Sr3Ni2Ge4O14 (C2)

The starting structure is that of Ba3Fe2Ge4O14 (C2), with Fe replaced by Ni, and Ba replaced by Sr.

Method
VASP relaxed the atoms and the lattice in PBE+U, with PBE PAW potentials (O, Ni_pv, Ge_d, Sr_sv), a 520 eV cutoff, Gaussian smearing of 0.05 eV, U = 6.2 eV on Ni d and 3×3×4 k-points along the computed cell's own vectors. r2SCAN was run once at that geometry, with no U, from the same starting spins. The spins are collinear and spin–orbit coupling is left out, so no moment has an orbital part. An atom's moment is the part within a sphere round it, so the atoms' moments needn't add up to the cell's. In a test, such moments on V to Ni lay typically 0.2 to 0.4 μB from measured ordered moments. In a test, a search of spin orders like the one below ended with antiparallel spins for three in four known antiferromagnets, and with parallel ones for seven in eight ferromagnets.

Computing times, on virtual CPUs of a shared server
Method | k-points | Work | Runs | Total CPU time
PBE+U (VASP) | 3×3×4 | 1 cell of 23 atoms, relaxed | 13 | 7.8 h
r2SCAN (VASP) | 3×3×4 | 1 cell of 23 atoms, fixed geometry | 1 | 70 min
A total includes any relaxation, mostly from another method's geometry, and further runs for band edges, spin states, other properties or references, whose cells and meshes can differ.

The PBE+U formation energy is against the pure elements, each relaxed by the same method but with no U on Ni. It includes the fitted corrections of Wang et al. (2021) that the Materials Project uses: −0.687 eV for each O and −2.541 eV for each Ni. In a test on known compounds, such values lay typically 0.05 eV per atom from measured enthalpies, and over 0.18 in one case of ten. It doesn't show whether the crystal is stable against other compounds.

Structure
The crystal is monoclinic, C2 (No. 5), with a = 14.890 Å, b = 8.114 Å, c = 5.256 Å, β = 94.4°. These and the sites are of the conventional cell, and the computed one has 23 atoms.

Element | Site | Position | Spin moment in PBE+U (μB) | Spin moment in r2SCAN (μB)
O | 4c | 0.0516, 0.8149, 0.2134 | 0.05 | 0.02
O | 4c | 0.0557, 0.1689, 0.1685 | 0.50 | 0.46
O | 4c | 0.0973, 0.0336, 0.6784 | 0.01 | 0.00
O | 4c | 0.1743, 0.4970, 0.1937 | 0.01 | 0.00
O | 4c | 0.3353, 0.2064, 0.3438 | 0.00 | 0.00
O | 4c | 0.0857, 0.3877, 0.6642 | 0.03 | 0.05
O | 4c | 0.2737, 0.4377, 0.6968 | 0.00 | 0.00
Ni | 2a | 0, 0.9890, 0 | −1.26 | −1.02
Ni | 2b | 0, 0.2043, 1/2 | 1.83 | 1.81
Ge | 4c | 0.3737, 0.3816, 0.5334 | 0.00 | 0.00
Ge | 4c | 0.3321, 0.0003, 0.4787 | 0.00 | 0.00
Sr | 2a | 0, 0.5371, 0 | 0.00 | 0.00
Sr | 4c | 0.2975, 0.7066, 0.0242 | 0.00 | 0.00

Results
Net spin moment of the 23-atom cell: PBE+U gives 2.00 μB, r2SCAN gives 2.00 μB
Formation energy: PBE+U gives −2.275 eV/atom
Volume: PBE+U gives 13.76 Å³ per atom

In PBE+U the state given has antiparallel spins that don't cancel, and a gap at the computed k-points. Its spins started with sizes of 3 μB on Ni. The crystal was first relaxed from a start with parallel spins, and one other pattern of signs was then tried at that geometry. That lay 28 meV per atom of Ni below the first state, so it was relaxed in its turn and is the one given. The first had parallel spins, with a net moment of 4.00 μB for this cell. An order that wasn't tried may lie lower. The same was done from low starting moments on Ni, which ended 1 meV per atom higher, with up to 1.3 μB on Ni. The relaxation kept the symmetry of the atoms and their starting spins. Any distortions of under 0.02 Å were then averaged out.